Magnetic moments of Li2MgMn3O8 (R-3m)

The starting structure is Materials Project mp-754265.

VASP relaxed the atoms and the lattice in PBE+U, with PBE PAW potentials (Li_sv, O, Mg, Mn_pv), a 520 eV cutoff, Gaussian smearing of 0.05 eV, U = 3.9 eV on Mn d and 5×5×5 k-points along the computed cell's own vectors. r2SCAN was run once at that geometry, with no U, from the same starting spins. The spins are collinear and spin–orbit coupling is left out, so no moment has an orbital part. An atom's moment is the part within a sphere round it, so the atoms' moments needn't add up to the cell's. In a test, such moments on V to Ni lay typically 0.2 to 0.4 μB from measured ordered moments. In a test, a search of spin orders like the one below ended with antiparallel spins for three in four known antiferromagnets, and with parallel ones for seven in eight ferromagnets.

Computing times, on virtual CPUs of a shared server
Method | k-points | Work | Runs | Total CPU time
PBE+U (VASP) | 5×5×5 | 1 cell of 14 atoms, relaxed | 5 | 89 min
r2SCAN (VASP) | 5×5×5 | 1 cell of 14 atoms, fixed geometry | 1 | 14 min
A total includes any relaxation, mostly from another method's geometry, and further runs for band edges, spin states, other properties or references, whose cells and meshes can differ.

The PBE+U formation energy is against the pure elements, each relaxed by the same method but with no U on Mn. It includes the fitted corrections of Wang et al. (2021) that the Materials Project uses: −0.687 eV for each O and −1.668 eV for each Mn. In a test on known compounds, such values lay typically 0.05 eV per atom from measured enthalpies, and over 0.18 in one case of ten. It doesn't show whether the crystal is stable against other compounds.

The crystal is trigonal (R-3m). Its 14-atom cell in extended XYZ format, in Å:
14
Lattice="2.9112 1.6808 4.8979 -2.9112 1.6808 4.8979 0 -3.3616 4.8979" pbc="T T T"
Li 0 0 1.662
Li 0 0 13.032
O 0 0 3.869
O -1.325 0.765 5.956
O 0 -1.53 5.956
O 1.325 0.765 5.956
O -1.325 -0.765 8.738
O 0 1.53 8.738
O 1.325 -0.765 8.738
O 0 0 10.825
Mg 0 0 7.347
Mn -1.456 -0.84 4.898
Mn 0 1.681 4.898
Mn 1.456 -0.84 4.898

Spin moments in μB, in the same order of atoms:
PBE+U: 0.00 0.00 −0.12 −0.05 −0.05 −0.05 −0.05 −0.05 −0.05 −0.12 0.01 3.15 3.15 3.15
r2SCAN: 0.00 0.00 −0.05 0.01 0.01 0.01 0.01 0.01 0.01 −0.05 0.01 2.94 2.94 2.94

Property | Method and value
Net spin moment of the 14-atom cell | PBE+U gives 9.00 μB, r2SCAN gives 9.00 μB
Formation energy | PBE+U gives −2.214 eV/atom
Volume | PBE+U gives 10.27 Å³ per atom

In PBE+U the state given has parallel spins, and a gap at the computed k-points. Its spins started with sizes of 5 μB on Mn. The crystal was first relaxed from a start with parallel spins, and two other patterns of signs were then tried at that geometry. The first state is the one given. The nearest other had antiparallel spins that cancel, and lay within 1 meV per atom of Mn of it, above or below. So small a difference leaves the true order open. The relaxation kept the symmetry of the atoms and their starting spins. Any distortions of under 0.02 Å were then averaged out.